Relaxed structures: Sn4Se3S

In Sn4Se3S, every Sn atom was replaced by Ge or Pb. Each began in the structure of Sn4Se3S, and the atoms and the lattice relaxed within its symmetry.

Sn4Se3S (Cm), relaxed in BEEF-vdW (VASP):
{"group": "Cm", "cell": {"a": 16.713, "b": 3.969, "c": 12.04, "beta": 133.8}, "sites": [["S", "2a", 0.3282, 0, 0.1836], ["Se", "2a", 0.1343, 0, 0.4742], ["Se", "2a", 0.1652, 0.5, 0.8051], ["Se", "2a", 0.3686, 0.5, 0.5255], ["Sn", "2a", 0.1136, 0, 0.9045], ["Sn", "2a", 0.22, 0, 0.3312], ["Sn", "2a", 0.2834, 0.5, 0.6686], ["Sn", "2a", 0.3867, 0.5, 0.1072]]}

Ge4Se3S (Cm), relaxed in PBEsol (our DFT code):
{"group": "Cm", "cell": {"a": 14.929, "b": 3.604, "c": 10.776, "beta": 133.58}, "sites": [["Ge", "2a", 0.1154, 0, 0.3296], ["Ge", "2a", 0.2072, 0, 0.0948], ["Ge", "2a", 0.2799, 0.5, 0.89], ["Ge", "2a", 0.3902, 0.5, 0.6736], ["S", "2a", 0.1393, 0, 0.8072], ["Se", "2a", 0.1548, 0.5, 0.5254], ["Se", "2a", 0.3495, 0, 0.4778], ["Se", "2a", 0.3638, 0.5, 0.2017]]}

Ge4Se3S (Cm), relaxed in BEEF-vdW (VASP):
{"group": "Cm", "cell": {"a": 15.886, "b": 3.697, "c": 11.554, "beta": 132.81}, "sites": [["Ge", "2a", 0.1253, 0, 0.3427], ["Ge", "2a", 0.2098, 0, 0.0879], ["Ge", "2a", 0.2787, 0.5, 0.8975], ["Ge", "2a", 0.3783, 0.5, 0.6597], ["S", "2a", 0.147, 0, 0.8208], ["Se", "2a", 0.1575, 0.5, 0.5231], ["Se", "2a", 0.3457, 0, 0.4796], ["Se", "2a", 0.3577, 0.5, 0.1887]]}

Ge4Se3S (Cm), relaxed in r2SCAN (our DFT code):
{"group": "Cm", "cell": {"a": 15.608, "b": 3.621, "c": 11.227, "beta": 133.91}, "sites": [["Ge", "2a", 0.121, 0, 0.9117], ["Ge", "2a", 0.2179, 0, 0.3341], ["Ge", "2a", 0.2821, 0.5, 0.6628], ["Ge", "2a", 0.3835, 0.5, 0.1036], ["S", "2a", 0.331, 0, 0.1866], ["Se", "2a", 0.1333, 0, 0.4741], ["Se", "2a", 0.1652, 0.5, 0.8049], ["Se", "2a", 0.3659, 0.5, 0.5221]]}

Pb4Se3S (Cm), relaxed in BEEF-vdW (VASP):
{"group": "Cm", "cell": {"a": 16.158, "b": 4.15, "c": 12.225, "beta": 127.49}, "sites": [["Pb", "2a", 0.1236, 0, 0.3539], ["Pb", "2a", 0.2362, 0, 0.1358], ["Pb", "2a", 0.2487, 0.5, 0.854], ["Pb", "2a", 0.3858, 0.5, 0.6505], ["S", "2a", 0.1318, 0, 0.8375], ["Se", "2a", 0.1509, 0.5, 0.5294], ["Se", "2a", 0.3555, 0, 0.4722], ["Se", "2a", 0.3675, 0.5, 0.1666]]}

Pb4Se3S (Cm), relaxed in r2SCAN (our DFT code):
{"group": "Cm", "cell": {"a": 16.315, "b": 4.053, "c": 11.983, "beta": 131.18}, "sites": [["Pb", "2a", 0.1157, 0, 0.3415], ["Pb", "2a", 0.2242, 0, 0.1235], ["Pb", "2a", 0.2619, 0.5, 0.8652], ["Pb", "2a", 0.3932, 0.5, 0.6628], ["S", "2a", 0.1356, 0, 0.8207], ["Se", "2a", 0.1551, 0.5, 0.5286], ["Se", "2a", 0.3498, 0, 0.4726], ["Se", "2a", 0.3643, 0.5, 0.1851]]}

Pb4Se3S (Cm), held on the lattice of Sn4Se3S, relaxed in PBEsol (our DFT code):
{"group": "Cm", "cell": {"a": 15.782, "b": 3.859, "c": 11.294, "beta": 134.0}, "sites": [["Pb", "2a", 0.1042, 0, 0.9026], ["Pb", "2a", 0.2146, 0, 0.3169], ["Pb", "2a", 0.2903, 0.5, 0.6837], ["Pb", "2a", 0.3954, 0.5, 0.108], ["S", "2a", 0.3392, 0, 0.2039], ["Se", "2a", 0.1251, 0, 0.4752], ["Se", "2a", 0.1526, 0.5, 0.7841], ["Se", "2a", 0.3787, 0.5, 0.5258]]}

Pb4Se3S (Cm), held on the lattice of Sn4Se3S, relaxed in BEEF-vdW (VASP):
{"group": "Cm", "cell": {"a": 16.697, "b": 3.969, "c": 12.044, "beta": 133.78}, "sites": [["Pb", "2a", 0.1073, 0, 0.8826], ["Pb", "2a", 0.2185, 0, 0.3295], ["Pb", "2a", 0.2762, 0.5, 0.6721], ["Pb", "2a", 0.3945, 0.5, 0.106], ["S", "2a", 0.1716, 0.5, 0.8077], ["Se", "2a", 0.1233, 0, 0.4699], ["Se", "2a", 0.3362, 0, 0.202], ["Se", "2a", 0.3724, 0.5, 0.5302]]}

Pb4Se3S (Cm), held on the lattice of Sn4Se3S, relaxed in r2SCAN (our DFT code):
{"group": "Cm", "cell": {"a": 16.348, "b": 3.884, "c": 11.682, "beta": 134.05}, "sites": [["Pb", "2a", 0.1047, 0, 0.8953], ["Pb", "2a", 0.2203, 0, 0.3219], ["Pb", "2a", 0.2843, 0.5, 0.6769], ["Pb", "2a", 0.3945, 0.5, 0.1156], ["S", "2a", 0.3326, 0, 0.1969], ["Se", "2a", 0.1282, 0, 0.4714], ["Se", "2a", 0.1602, 0.5, 0.7935], ["Se", "2a", 0.3753, 0.5, 0.5285]]}
